Relaxed structures: YScCu2Ga2

Films of YScCu2Ga2 with (11-20) faces were cut to different thicknesses. Each has the bulk's composition, and bare surfaces. The in-plane lattice was held at the bulk's, and all atoms relaxed.

YScCu2Ga2 (P-3m1), relaxed in PBEsol:
{"group": "P-3m1", "cell": {"a": 4.236, "c": 6.691}, "sites": [["Cu", "2d", "1/3", "2/3", 0.2907], ["Ga", "2d", "1/3", "2/3", 0.7167], ["Sc", "1b", 0, 0, 0.5], ["Y", "1a", 0, 0, 0]]}

The (11-20) surface of YScCu2Ga2 (P-3m1), 4.2 Å film, relaxed in r2SCAN:
12
Lattice="6.7819 0 0 0 7.3789 0 0 0 15.1181" pbc="T T F"
Ga 1.955 1.326 6.428
Ga 4.827 6.053 6.428
Cu 4.595 1.106 6.518
Sc 3.391 3.689 6.537
Cu 2.187 6.273 6.518
Y 0 3.689 6.86
Y 0 0 8.258
Sc 3.391 0 8.581
Cu 2.187 2.583 8.6
Cu 4.595 4.796 8.6
Ga 4.827 2.363 8.69
Ga 1.955 5.015 8.69

The (11-20) surface of YScCu2Ga2 (P-3m1), 4.2 Å film, relaxed in PBEsol:
12
Lattice="6.6909 0 0 0 7.337 0 0 0 15.1181" pbc="T T F"
Ga 1.936 1.282 6.399
Ga 4.755 6.055 6.399
Cu 4.619 1.154 6.542
Sc 3.345 3.668 6.55
Cu 2.072 6.183 6.542
Y 0 3.668 6.838
Y 0 0 8.281
Sc 3.345 0 8.568
Cu 2.072 2.514 8.576
Cu 4.619 4.823 8.576
Ga 4.755 2.386 8.719
Ga 1.936 4.951 8.719

The (11-20) surface of YScCu2Ga2 (P-3m1), 6.4 Å film, relaxed in r2SCAN:
18
Lattice="6.7819 0 0 0 7.3789 0 0 0 17.2362" pbc="T T F"
Ga 1.981 1.263 6.388
Sc 3.391 3.689 6.435
Ga 4.801 6.115 6.388
Cu 4.673 1.151 6.571
Cu 2.108 6.228 6.571
Y 0 3.689 6.713
Y 0 0 8.618
Sc 3.391 0 8.618
Cu 2.065 2.463 8.618
Ga 4.811 2.481 8.618
Ga 1.971 4.898 8.618
Cu 4.717 4.916 8.618
Y 0 3.689 10.523
Cu 4.673 1.151 10.665
Cu 2.108 6.228 10.665
Ga 1.981 1.263 10.848
Sc 3.391 3.689 10.801
Ga 4.801 6.115 10.848

The (11-20) surface of YScCu2Ga2 (P-3m1), 6.4 Å film, relaxed in PBEsol:
18
Lattice="6.6909 0 0 0 7.337 0 0 0 17.2362" pbc="T T F"
Ga 1.945 1.244 6.391
Sc 3.345 3.668 6.446
Ga 4.746 6.093 6.391
Cu 4.642 1.162 6.578
Cu 2.049 6.175 6.578
Y 0 3.668 6.719
Y 0 0 8.618
Sc 3.345 0 8.618
Cu 2.013 2.435 8.618
Ga 4.74 2.479 8.618
Ga 1.951 4.858 8.618
Cu 4.678 4.902 8.618
Y 0 3.668 10.517
Cu 4.642 1.162 10.658
Cu 2.049 6.175 10.658
Ga 1.945 1.244 10.845
Sc 3.345 3.668 10.79
Ga 4.746 6.093 10.845

The (11-20) surface of YScCu2Ga2 (P-3m1), 8.5 Å film, relaxed in r2SCAN:
24
Lattice="6.7819 0 0 0 7.3789 0 0 0 19.3543" pbc="T T F"
Ga 1.952 1.309 6.408
Ga 4.83 6.07 6.408
Sc 3.391 3.689 6.458
Cu 4.637 1.114 6.558
Cu 2.145 6.265 6.558
Y 0 3.689 6.681
Y 0 0 8.606
Sc 3.391 0 8.611
Ga 4.837 2.466 8.579
Ga 1.945 4.913 8.579
Cu 2.007 2.46 8.657
Cu 4.775 4.919 8.657
Cu 4.775 1.23 10.697
Y 0 3.689 10.748
Sc 3.391 3.689 10.743
Cu 2.007 6.149 10.697
Ga 1.945 1.223 10.775
Ga 4.837 6.156 10.775
Y 0 0 12.674
Cu 2.145 2.576 12.796
Cu 4.637 4.803 12.796
Sc 3.391 0 12.896
Ga 4.83 2.38 12.946
Ga 1.952 4.999 12.946

The (11-20) surface of YScCu2Ga2 (P-3m1), 8.5 Å film, relaxed in PBEsol:
24
Lattice="6.6909 0 0 0 7.337 0 0 0 19.3543" pbc="T T F"
Ga 1.924 1.28 6.407
Ga 4.767 6.057 6.407
Sc 3.345 3.668 6.468
Cu 4.625 1.137 6.575
Cu 2.066 6.2 6.575
Y 0 3.668 6.701
Y 0 0 8.604
Sc 3.345 0 8.606
Ga 4.773 2.464 8.6
Ga 1.918 4.873 8.6
Cu 1.967 2.437 8.651
Cu 4.724 4.9 8.651
Cu 4.724 1.231 10.703
Sc 3.345 3.668 10.748
Cu 1.967 6.106 10.703
Ga 1.918 1.204 10.754
Y 0 3.668 10.751
Ga 4.773 6.133 10.754
Y 0 0 12.654
Cu 2.066 2.532 12.78
Cu 4.625 4.805 12.78
Sc 3.345 0 12.887
Ga 4.767 2.388 12.947
Ga 1.924 4.949 12.947
